Relaxed structures: Ba2TaSnO6

Hydrostatic pressure was applied to Ba2TaSnO6. The atoms and the lattice relaxed at each pressure.

Ba2TaSnO6 (P4/mmm), relaxed in r2SCAN-L (VASP):
{"group": "P4/mmm", "cell": {"a": 4.163, "c": 8.445}, "sites": [["Ba", "2h", 0.5, 0.5, 0.2544], ["O", "2e", 0, 0.5, 0.5], ["O", "2f", 0, 0.5, 0], ["O", "2g", 0, 0, 0.2325], ["Sn", "1b", 0, 0, 0.5], ["Ta", "1a", 0, 0, 0]]}

Ba2TaSnO6 (P4/mmm), at 4 GPa, relaxed in r2SCAN (our DFT code):
{"group": "P4/mmm", "cell": {"a": 4.122, "c": 8.282}, "sites": [["Ba", "2h", 0.5, 0.5, 0.2519], ["O", "2e", 0, 0.5, 0.5], ["O", "2f", 0, 0.5, 0], ["O", "2g", 0, 0, 0.236], ["Sn", "1b", 0, 0, 0.5], ["Ta", "1a", 0, 0, 0]]}

Ba2TaSnO6 (P4/mmm), at 4 GPa, relaxed in PBEsol (our DFT code):
{"group": "P4/mmm", "cell": {"a": 4.105, "c": 8.274}, "sites": [["Ba", "2h", 0.5, 0.5, 0.253], ["O", "2e", 0, 0.5, 0.5], ["O", "2f", 0, 0.5, 0], ["O", "2g", 0, 0, 0.2352], ["Sn", "1b", 0, 0, 0.5], ["Ta", "1a", 0, 0, 0]]}

Ba2TaSnO6 (P4/mmm), at 4 GPa, relaxed in r2SCAN-L (VASP):
{"group": "P4/mmm", "cell": {"a": 4.131, "c": 8.316}, "sites": [["Ba", "2h", 0.5, 0.5, 0.2529], ["O", "2e", 0, 0.5, 0.5], ["O", "2f", 0, 0.5, 0], ["O", "2g", 0, 0, 0.2356], ["Sn", "1b", 0, 0, 0.5], ["Ta", "1a", 0, 0, 0]]}

Ba2TaSnO6 (P4/mmm), at 8 GPa, relaxed in r2SCAN (our DFT code):
{"group": "P4/mmm", "cell": {"a": 4.085, "c": 8.173}, "sites": [["Ba", "2h", 0.5, 0.5, 0.2499], ["O", "2e", 0, 0.5, 0.5], ["O", "2f", 0, 0.5, 0], ["O", "2g", 0, 0, 0.2404], ["Sn", "1b", 0, 0, 0.5], ["Ta", "1a", 0, 0, 0]]}

Ba2TaSnO6 (P4/mmm), at 8 GPa, relaxed in PBEsol (our DFT code):
{"group": "P4/mmm", "cell": {"a": 4.067, "c": 8.167}, "sites": [["Ba", "2h", 0.5, 0.5, 0.251], ["O", "2e", 0, 0.5, 0.5], ["O", "2f", 0, 0.5, 0], ["O", "2g", 0, 0, 0.2395], ["Sn", "1b", 0, 0, 0.5], ["Ta", "1a", 0, 0, 0]]}

Ba2TaSnO6 (P4/mmm), at 8 GPa, relaxed in r2SCAN-L (VASP):
{"group": "P4/mmm", "cell": {"a": 4.099, "c": 8.207}, "sites": [["Ba", "2h", 0.5, 0.5, 0.2511], ["O", "2e", 0, 0.5, 0.5], ["O", "2f", 0, 0.5, 0], ["O", "2g", 0, 0, 0.2388], ["Sn", "1b", 0, 0, 0.5], ["Ta", "1a", 0, 0, 0]]}

Ba2TaSnO6 (P4/mmm), at 12 GPa, relaxed in r2SCAN (our DFT code):
{"group": "P4/mmm", "cell": {"a": 4.046, "c": 8.119}, "sites": [["Ba", "2h", 0.5, 0.5, 0.2499], ["O", "2e", 0, 0.5, 0.5], ["O", "2f", 0, 0.5, 0], ["O", "2g", 0, 0, 0.2439], ["Sn", "1b", 0, 0, 0.5], ["Ta", "1a", 0, 0, 0]]}

Ba2TaSnO6 (P4/mmm), at 12 GPa, relaxed in PBEsol (our DFT code):
{"group": "P4/mmm", "cell": {"a": 4.027, "c": 8.102}, "sites": [["Ba", "2h", 0.5, 0.5, 0.2502], ["O", "2e", 0, 0.5, 0.5], ["O", "2f", 0, 0.5, 0], ["O", "2g", 0, 0, 0.2436], ["Sn", "1b", 0, 0, 0.5], ["Ta", "1a", 0, 0, 0]]}

Ba2TaSnO6 (P4/mmm), at 12 GPa, relaxed in r2SCAN-L (VASP):
{"group": "P4/mmm", "cell": {"a": 4.056, "c": 8.137}, "sites": [["Ba", "2h", 0.5, 0.5, 0.2502], ["O", "2e", 0, 0.5, 0.5], ["O", "2f", 0, 0.5, 0], ["O", "2g", 0, 0, 0.2433], ["Sn", "1b", 0, 0, 0.5], ["Ta", "1a", 0, 0, 0]]}

Ba2TaSnO6 (P4/mmm), at 16 GPa, relaxed in r2SCAN (our DFT code):
{"group": "P4/mmm", "cell": {"a": 4.015, "c": 8.071}, "sites": [["Ba", "2h", 0.5, 0.5, 0.25], ["O", "2e", 0, 0.5, 0.5], ["O", "2f", 0, 0.5, 0], ["O", "2g", 0, 0, 0.2462], ["Sn", "1b", 0, 0, 0.5], ["Ta", "1a", 0, 0, 0]]}

Ba2TaSnO6 (P4/mmm), at 16 GPa, relaxed in PBEsol (our DFT code):
{"group": "P4/mmm", "cell": {"a": 4.0, "c": 8.047}, "sites": [["Ba", "2h", 0.5, 0.5, 0.2501], ["O", "2e", 0, 0.5, 0.5], ["O", "2f", 0, 0.5, 0], ["O", "2g", 0, 0, 0.2452], ["Sn", "1b", 0, 0, 0.5], ["Ta", "1a", 0, 0, 0]]}

Ba2TaSnO6 (P4/mmm), at 16 GPa, relaxed in r2SCAN-L (VASP):
{"group": "P4/mmm", "cell": {"a": 4.025, "c": 8.089}, "sites": [["Ba", "2h", 0.5, 0.5, 0.2503], ["O", "2e", 0, 0.5, 0.5], ["O", "2f", 0, 0.5, 0], ["O", "2g", 0, 0, 0.2455], ["Sn", "1b", 0, 0, 0.5], ["Ta", "1a", 0, 0, 0]]}
